Relaxed structures: In5P3Sb2

The amount of Si in In5P3Sb2 was varied, by putting it in place of one Sb atom (site 2 of 2) in cells of 30 and 20 atoms. In each cell the atoms and the lattice relaxed.

In5P3Sb2 (R3m), relaxed in r2SCAN+D3(BJ)-ATM:
{"group": "R3m", "cell": {"a": 4.338, "c": 53.385}, "sites": [["In", "3a", 0, 0, 0.2022], ["In", "3a", 0, 0, 0.4004], ["In", "3a", 0, 0, 0.5978], ["In", "3a", 0, 0, 0.807], ["In", "3a", 0, 0, 0.9933], ["P", "3a", 0, 0, 0.2502], ["P", "3a", 0, 0, 0.6457], ["P", "3a", 0, 0, 0.8546], ["Sb", "3a", 0, 0, 0.0461], ["Sb", "3a", 0, 0, 0.4527]]}

Si substituting for Sb (site 2 of 2) in In5P3Sb2 (R3m), 16.7% Si, relaxed in PBEsol:
30
Lattice="6.4255 -3.7098 0.0003 6.4297 3.717 0.0002 -2.1412 1.2362 17.787" pbc="T T T"
In -0.011 0.006 0.351
In 4.283 -0.008 0.352
In 8.578 0.012 0.352
P 2.133 -1.232 1.129
P 6.433 -1.229 1.126
P 4.285 2.47 1.126
In 2.139 -1.235 3.689
In 6.429 -1.232 3.684
In 4.286 2.475 3.684
P 4.286 -2.474 4.454
P 2.143 1.241 4.463
P 6.427 1.24 4.463
In 4.281 -2.472 7.013
In 2.145 1.232 7.019
In 6.435 1.243 7.019
P 0.001 0 7.797
P 4.289 0 7.797
P 8.574 0.002 7.797
In 0.136 -0.078 10.335
In 4.145 -0.078 10.334
In 8.57 0.166 10.335
Si 2.142 -1.237 11.376
Sb 6.429 -1.233 11.417
Sb 4.287 2.476 11.417
In 2.141 -1.236 13.92
In 6.427 -1.234 14.196
In 4.286 2.478 14.196
Sb 4.218 -2.435 15.316
Sb 2.145 1.16 15.316
Sb 6.498 1.279 15.316

Si substituting for Sb (site 2 of 2) in In5P3Sb2 (R3m), 25% Si, relaxed in PBEsol:
20
Lattice="-4.2696 0 0 2.1348 -3.6976 0 0 2.4651 35.5796" pbc="T T T"
In 0 0 0.444
P -2.135 -1.233 1.214
In -2.135 -1.233 3.788
P 0 -2.465 4.556
In 0 -2.465 7.13
P 0 0 7.913
In 0 0 10.478
Si -2.135 -1.233 11.366
In -2.135 -1.233 13.906
Sb 0 -2.465 15.213
In -2.135 1.233 18.022
P 0 0 18.827
In 0 0 21.373
P -2.135 -1.233 22.173
In -2.135 -1.233 24.716
P -2.135 1.233 25.517
In -2.135 1.233 28.043
Sb 0 0 29.23
In 0 0 32.012
Sb -2.135 -1.233 33.191

Si substituting for Sb (site 2 of 2) in In5P3Sb2 (R3m), 25% Si, relaxed in r2SCAN+D3(BJ)-ATM:
20
Lattice="-4.2758 0 0 2.1379 -3.7029 0 0 2.4686 35.6174" pbc="T T T"
In 0 0 0.438
P -2.138 -1.234 1.21
In -2.138 -1.234 3.788
P 0 -2.469 4.556
In 0 -2.469 7.134
P 0 0 7.915
In 0 0 10.486
Si -2.138 -1.234 11.385
In -2.138 -1.234 13.926
Sb 0 -2.469 15.232
In -2.138 1.234 18.042
P 0 0 18.851
In 0 0 21.399
P -2.138 -1.234 22.2
In -2.138 -1.234 24.746
P -2.138 1.234 25.548
In -2.138 1.234 28.078
Sb 0 0 29.26
In 0 0 32.046
Sb -2.138 -1.234 33.221
